Relaxed structures: TiSiO4

In TiSiO4, a fraction x of the Ti atoms was replaced by Zr. Every composition used one cell of 12 atoms with 2 of these sites, and the atoms and the lattice relaxed.

TiSiO4 (C2), relaxed in r2SCAN+SOC (our DFT code):
{"group": "C2", "cell": {"a": 9.138, "b": 5.084, "c": 9.051, "beta": 92.95}, "sites": [["O", "2a", 0, 0.4623, 0], ["O", "2b", 0, 0.3745, 0.5], ["O", "4c", 0.1748, 0.5071, 0.7286], ["O", "4c", 0.1857, 0.9196, 0.9663], ["O", "4c", 0.2387, 0.6566, 0.4603], ["Si", "4c", 0.1683, 0.4246, 0.5561], ["Ti", "4c", 0.1672, 0.5737, 0.9242]]}

TiSiO4 (C2), relaxed in PBE+U (SIESTA):
{"group": "C2", "cell": {"a": 9.192, "b": 4.957, "c": 9.125, "beta": 94.45}, "sites": [["O", "2a", 0, 0.479, 0], ["O", "2b", 0, 0.3071, 0.5], ["O", "4c", 0.1737, 0.521, 0.7218], ["O", "4c", 0.1819, 0.9583, 0.9603], ["O", "4c", 0.2253, 0.632, 0.4421], ["Si", "4c", 0.1679, 0.4006, 0.5545], ["Ti", "4c", 0.1649, 0.595, 0.9188]]}

ZrTiSi2O8 (P1), relaxed in PBEsol (our DFT code) (doubtful):
12
Lattice="-0.2212 -2.5444 -4.6306 -0.2221 2.5284 -4.6215 9.3466 -0.0014 0.1372" pbc="T T T"
O 0.073 -0.386 -7.629
O 3.928 0.727 -6.791
O 6.411 -0.004 -6.165
Si 4.846 -0.42 -6.098
Zr 8.329 0.362 -6.058
O -0.153 -0.217 -4.561
O 4.424 -0.63 -4.543
Ti 0.645 0.398 -3.08
Si 3.972 -0.414 -2.997
O 2.409 0.007 -2.952
O 4.881 0.733 -2.29
O 8.979 -0.258 -1.595

ZrSiO4 (C2), relaxed in PBEsol (our DFT code):
{"group": "C2", "cell": {"a": 9.653, "b": 4.176, "c": 9.739, "beta": 94.98}, "sites": [["O", "2a", 0, 0.551, 0], ["O", "2b", 0, 0.2391, 0.5], ["O", "4c", 0.151, 0.5324, 0.6988], ["O", "4c", 0.1905, 0.0553, 0.9328], ["O", "4c", 0.2187, 0.5924, 0.4317], ["Si", "4c", 0.1584, 0.3644, 0.55], ["Zr", "4c", 0.1624, 0.5604, 0.9012]]}

ZrSiO4 (C2), relaxed in r2SCAN+SOC (our DFT code):
{"group": "C2", "cell": {"a": 9.606, "b": 4.19, "c": 9.759, "beta": 94.95}, "sites": [["O", "2a", 0, 0.5511, 0], ["O", "2b", 0, 0.24, 0.5], ["O", "4c", 0.1512, 0.5318, 0.6973], ["O", "4c", 0.1912, 0.0551, 0.9318], ["O", "4c", 0.2191, 0.593, 0.4333], ["Si", "4c", 0.1585, 0.3641, 0.5497], ["Zr", "4c", 0.1626, 0.5603, 0.9]]}

ZrSiO4 (C2), relaxed in PBE+U (SIESTA):
{"group": "C2", "cell": {"a": 9.701, "b": 4.19, "c": 9.807, "beta": 94.46}, "sites": [["O", "2a", 0, 0.5525, 0], ["O", "2b", 0, 0.2233, 0.5], ["O", "4c", 0.1461, 0.5371, 0.6972], ["O", "4c", 0.1929, 0.0558, 0.9308], ["O", "4c", 0.2161, 0.5954, 0.4292], ["Si", "4c", 0.1573, 0.3634, 0.5493], ["Zr", "4c", 0.1627, 0.5604, 0.8996]]}
